Crystal record: Mg3Au2In (P4/mmm)

Mg3Au2In was built from Mg3Pd2In (P4/mmm) by replacing Pd by Au.

Our DFT code relaxed the cell in r2SCAN, with our DFT code's soft PAW datasets, plane waves to 500 eV, Gaussian smearing of 0.1 eV. A copy was also relaxed with PBEsol (our DFT code).

Computing times, on virtual CPUs of a shared AMD EPYC server
Method | k-points | One run
r2SCAN (our DFT code) | 13×13×4 | 50 s on 1 CPU
PBEsol (our DFT code) | 13×13×4 | 34 s on 1 CPU
r2SCAN+SOC (VASP) | 13×13×4 | not given
OFR2 (VASP) | 13×13×4 | not given
HSE06 (our DFT code) | 11×11×3 | 51 s on 6 CPUs
One run is the wall time to compute the 6-atom cell from scratch, at fixed geometry with those k-points, plus any analysis of its bands, orbitals and charges, which differs between methods.

The plasma energy is the unscreened one, from the bands' slopes on the Fermi surface, which was sampled on a fine grid of its own, and not on the k-mesh. It is not the plasmon's energy, which is shifted by transitions between bands. Among metals that have been measured, Drude fits to optical data mostly come within 10% of such values for simple and noble metals. They are up to about 40% lower for transition metals and their compounds, and lower still for strongly correlated ones. The mean over directions is a root mean square. Spin-orbit coupling can matter with Au: in tests on metals with 5d elements, it lowered the plasma energy by 5% typically and 17% at most. The resistivity is only the part that phonons cause in a perfect, ordered crystal, by the Boltzmann equation with harmonic phonons and no thermal expansion. In tests, half of 74 compounds measured 1.1 to 2 times r2SCAN's value, or 1.2 to 2.1 times PBEsol's, in part from their defects. A quarter measured more, carbides often several times as much, and a few about a third less than was computed. Spin-orbit coupling is left out, and can matter with Au: in tests with Ta, W, Re, Ir and Pt, leaving it out put the resistivity 4 to 36% low. The mean over directions is the inverse of the mean conductivity, and is near a polycrystal's value.

{"space_group": "P4/mmm (No. 123)", "abc_angstrom": [3.245, 3.245, 10.967], "angles": [90, 90, 90], "sites": [["Mg", "1a", 0, 0, 0], ["Mg", "2g", 0, 0, 0.2995], ["Au", "2h", 0.5, 0.5, 0.1513], ["In", "1d", 0.5, 0.5, 0.5]]}

Formation energy (eV/atom): r2SCAN gives −0.458, PBEsol gives −0.445
Volume per atom (Å³): r2SCAN gives 19.25, PBEsol gives 19.04
Resistivity from phonons at 300 K (mean over directions), in μΩ cm: r2SCAN gives 7.76, PBEsol gives 7.52
Drude plasma energy (mean over directions), in eV: r2SCAN gives 8.22, PBEsol gives 8.20

It has no band gap in r2SCAN. It has none in HSE06 either.

At 0 K, r2SCAN finds no imaginary vibration in a supercell of 192 atoms.